Crystal record: TaVMo2 (C2/m)

This crystal was built from TaWMo2 (C2/m) by replacing W by V.

Structure relaxed by r2SCAN in our DFT code. Relaxed separately: the hybrid HSE06 (our DFT code).

Computing times, on virtual CPUs of a shared AMD EPYC server
Method | k-points | One run
r2SCAN (our DFT code) | 9×9×15 | 59 s on 1 CPU
r2SCAN+D3(BJ)-ATM+SOC (our DFT code) | 9×9×15 | 90 s on 2 CPUs
HSE06 (our DFT code) | 7×7×12 | 38 s on 4 CPUs
RPA@r2SCAN (VASP) | n/a | not given
PBEsol+DMFT (w2dynamics) | 14×8×8 | not given
One run is the wall time to compute the 4-atom cell from scratch, at fixed geometry with those k-points, plus any analysis of its bands, orbitals and charges, which differs between methods. The RPA's time for a cell covers about twenty starts of its program, on the primitive cell and several k-meshes, which count as one run. DMFT's k-points and times are for primitive cells, which can have fewer atoms, and one run covers its bands and all the iterations of its loop.

The plasma energy is the unscreened one, from the bands' slopes on the Fermi surface, which was sampled on a fine grid of its own, and not on the k-mesh. It is not the plasmon's energy, which is shifted by transitions between bands. Among metals that have been measured, Drude fits to optical data mostly come within 10% of such values for simple and noble metals. They are up to about 40% lower for transition metals and their compounds, and lower still for strongly correlated ones. The mean over directions is a root mean square. Spin-orbit coupling can matter with Ta: in tests on metals with 5d elements, it lowered the plasma energy by 5% typically and 17% at most. The resistivity is only the part that phonons cause in a perfect, ordered crystal, by the Boltzmann equation with harmonic phonons and no thermal expansion. In tests, half of 74 compounds measured 1.1 to 2 times r2SCAN's value, or 1.2 to 2.1 times PBEsol's, in part from their defects. A quarter measured more, carbides often several times as much, and a few about a third less than was computed. Spin-orbit coupling is left out, and can matter with Ta: in tests with Ta, W, Re, Ir and Pt, leaving it out put the resistivity 4 to 36% low. The mean over directions is the inverse of the mean conductivity, and is near a polycrystal's value. HSE06 tends to make a metal's bands too wide and its moments too large, so a GGA is often nearer to measurement.

Property | Method and value
Formation energy (eV/atom) | r2SCAN gives −0.075, HSE06 gives −0.081
Volume per atom (Å³) | r2SCAN gives 15.60, HSE06 gives 15.46
Resistivity from phonons at 300 K (mean over directions), in μΩ cm | r2SCAN gives 7.83
Drude plasma energy (mean over directions), in eV | r2SCAN gives 7.49

It has no band gap in r2SCAN, and the states at the Fermi level are mainly V d and Mo d. It has none in HSE06 either. Dynamical mean-field theory (PBEsol+DMFT in w2dynamics; U = 3.2 eV and J = 0.53 eV on Mo d; U = 4.9 eV and J = 0.64 eV on V d) describes the paramagnet at 600 K. Such results depend on U and J. The paramagnet is a Fermi liquid. It has a mass enhancement of 1.2 and no large unscreened d moment.

At 0 K, r2SCAN finds no imaginary vibration in a supercell of 80 atoms. The RPA's numerical error is about 5 meV per atom in a crystal with a clear gap and 15 in one without, or at times three times that, so it doesn't resolve smaller differences. In RPA@r2SCAN (VASP), at the r2SCAN geometry, this crystal's formation energy from the elements is −0.071 eV/atom.

{"space_group": "C2/m (No. 12)", "abc_angstrom": [5.447, 8.75, 2.795], "angles": [90, 110.47, 90], "sites": [["Mo", "4f", 0.25, 0.25, 0.5], ["Ta", "2a", 0, 0, 0], ["V", "2b", 0, 0.5, 0]]}